Computed properties of TiPt4Cu (F-43m)

This crystal was derived from TiCo4Cu (F-43m) by replacing Co by Pt.

Method
The geometry is from PBEsol (our DFT code, 420 eV cutoff) under symmetry constraints. Single-point runs followed with the hybrid HSE06 (VASP). Values from the machine-learned potential MACE-MPA-0 follow a separate relaxation.

Computing times, on virtual CPUs of a shared AMD EPYC server
Method | k-points | One run
PBEsol (our DFT code) | 9×9×9 | 32 s on 1 CPU
r2SCAN (our DFT code) | 9×9×9 | 40 s on 1 CPU
r2SCAN-L (VASP) | 9×9×9 | not given
HSE06 (VASP) | 8×8×8 | not given
MACE-MPA-0 | n/a | under 1 s on 1 CPU
One run is the wall time to compute the 6-atom cell from scratch, at fixed geometry with those k-points, plus any analysis of its bands, orbitals and charges, which differs between methods. HSE06 (VASP) takes its exact exchange from every second k-point along each axis.

A machine-learned potential finds that this structure, once disturbed, distorts and gains at least 283 meV per atom. HSE06 tends to make a metal's bands too wide and its moments too large, so a GGA is often nearer to measurement. The density of states is a broadened average over interpolated bands, and can be 20% or more from the value at the Fermi level itself.

Structure
The crystal is cubic (F-43m). Its primitive cell in POSCAR format:
TiPt4Cu
1.0
0 3.632 3.632
3.632 0 3.632
3.632 3.632 0
Ti Pt Cu
1 4 1
Direct
0 0 0
0.3753 0.8741 0.3753
0.3753 0.3753 0.8741
0.3753 0.3753 0.3753
0.8741 0.3753 0.3753
0.75 0.75 0.75

Stability
At 0 K, PBEsol finds it unstable, with imaginary vibration at the zone centre (down to 77i cm⁻¹).

Properties
Formation energy (eV/atom): PBEsol gives −0.211, MACE-MPA-0 gives −0.232
Volume per atom (Å³): PBEsol gives 15.97, MACE-MPA-0 gives 16.42
Bulk modulus (GPa): PBEsol gives 221, MACE-MPA-0 gives 204
Density of states at E_F (states/eV per atom): PBEsol gives 0.57, HSE06 gives 0.37
Shear modulus (GPa): PBEsol gives 87, MACE-MPA-0 gives 73
Debye temperature from elasticity (K): PBEsol gives 315, MACE-MPA-0 gives 290

It has no band gap in PBEsol, and the states at the Fermi level are mainly Pt d and Ti d. It has none in HSE06 either. The force field EAM disagrees on the shear modulus, giving 31 GPa. The hybrid HSE06 in our DFT code has no result, as its electronic state failed the program's own checks.